Tetragonal Nb6Mn4AgPd from first principles

This crystal was derived from Hf3Mn2Pd (P4/mmm) by replacing Hf by Nb, then replacing 50% of the Pd by Ag in an ordered pattern.

How was it computed?
Structure relaxed by r2SCAN in our DFT code. Relaxed separately: the hybrid HSE06 (our DFT code) and PBEsol (our DFT code).

Computing times, on virtual CPUs of a shared AMD EPYC server
Method | k-points | One run
r2SCAN (our DFT code) | 7×7×7 | 65 s on 1 CPU
PBEsol (our DFT code) | 7×7×7 | 45 s on 1 CPU
rSCAN (VASP) | 7×7×7 | not given
MS0 (VASP) | 7×7×7 | not given
HSE06 (our DFT code) | 7×7×7 | 47 s on 12 CPUs
HISS (our DFT code) | 7×7×7 | 66 s on 12 CPUs
One run is the wall time to compute the 12-atom cell from scratch, at fixed geometry with those k-points, plus any analysis of its bands, orbitals and charges, which differs between methods.

The properties listed below are for a state with no moment on Mn. The formation energy's elemental references include antiferromagnetic fcc Mn. HSE06 tends to make a metal's bands too wide and its moments too large, so a GGA is often nearer to measurement. The density of states is a broadened average over interpolated bands, and can be 20% or more from the value at the Fermi level itself.

Where are the atoms?
The crystal is tetragonal (I4/mmm). Its primitive cell in fractional coordinates:
a, b, c = 4.202, 4.202, 10.763 Å; α, β, γ = 101.26°, 101.26°, 90°
Mn 0.0747 0.5747 0.1495
Mn 0.574 0.074 0.148
Mn 0.4253 0.9253 0.8505
Mn 0.926 0.426 0.852
Ag 0.25 0.75 0.5
Pd 0.75 0.25 0.5
Nb 0 0 0
Nb 0.5 0.5 0
Nb 0.1502 0.1502 0.3003
Nb 0.6502 0.6502 0.3003
Nb 0.3498 0.3498 0.6997
Nb 0.8498 0.8498 0.6997

What does the calculation predict?
Formation energy (eV/atom): r2SCAN gives 0.060, HSE06 gives 0.425, PBEsol gives −0.068
Volume per atom (Å³): r2SCAN gives 15.22, HSE06 gives 15.15, PBEsol gives 14.86
Bulk modulus (GPa): PBEsol gives 206
Density of states within 0.4 eV of E_F (states/eV per atom): r2SCAN gives 0.64, HSE06 gives 0.48, PBEsol gives 0.73

It has no band gap in r2SCAN, and the states at the Fermi level are mainly Nb d and Mn d. It has none in HSE06 or HISS either.

What is known of its stability?
At 0 K, r2SCAN finds no imaginary vibration at the zone centre. In r2SCAN it is unstable against its elements.